Relaxed structures: TaTe4

In TaTe4, every Te atom was replaced by O, P, Cl or I. Each began in the structure of TaTe4, and the atoms and the lattice relaxed within its symmetry.

TaO4 (P4/mcc), unstable to distortion according to a learned potential, relaxed in r2SCAN (VASP):
{"group": "P4/mcc", "cell": {"a": 4.427, "c": 5.374}, "sites": [["O", "8m", 0.0997, 0.3638, 0.5], ["Ta", "2a", 0, 0, 0.25]]}

TaO4 (P4/mcc), unstable to distortion according to a learned potential, relaxed in PBEsol (VASP):
{"group": "P4/mcc", "cell": {"a": 4.42, "c": 5.377}, "sites": [["O", "8m", 0.0993, 0.3614, 0.5], ["Ta", "2a", 0, 0, 0.25]]}

TaP4 (P4/mmm), relaxed in r2SCAN (VASP):
{"group": "P4/mmm", "cell": {"a": 5.07, "c": 3.24}, "sites": [["P", "4j", 0.2812, 0.2812, 0], ["Ta", "1b", 0, 0, 0.5]]}

TaCl4 (P4/mcc), relaxed in r2SCAN (VASP):
{"group": "P4/mcc", "cell": {"a": 7.162, "c": 5.749}, "sites": [["Cl", "8m", 0.1138, 0.2687, 0.5], ["Ta", "2a", 0, 0, 0.25]]}

TaCl4 (P4/mcc), relaxed in PBEsol (VASP):
{"group": "P4/mcc", "cell": {"a": 7.341, "c": 5.716}, "sites": [["Cl", "8m", 0.1086, 0.2607, 0.5], ["Ta", "2a", 0, 0, 0.25]]}

TaI4 (P4/mcc), unstable to distortion according to a learned potential, relaxed in r2SCAN (VASP):
{"group": "P4/mcc", "cell": {"a": 8.365, "c": 6.531}, "sites": [["I", "8m", 0.1136, 0.2698, 0.5], ["Ta", "2a", 0, 0, 0.25]]}

TaI4 (P4/mcc), unstable to distortion according to a learned potential, relaxed in PBEsol (VASP):
{"group": "P4/mcc", "cell": {"a": 8.267, "c": 6.446}, "sites": [["I", "8m", 0.1124, 0.2702, 0.5], ["Ta", "2a", 0, 0, 0.25]]}
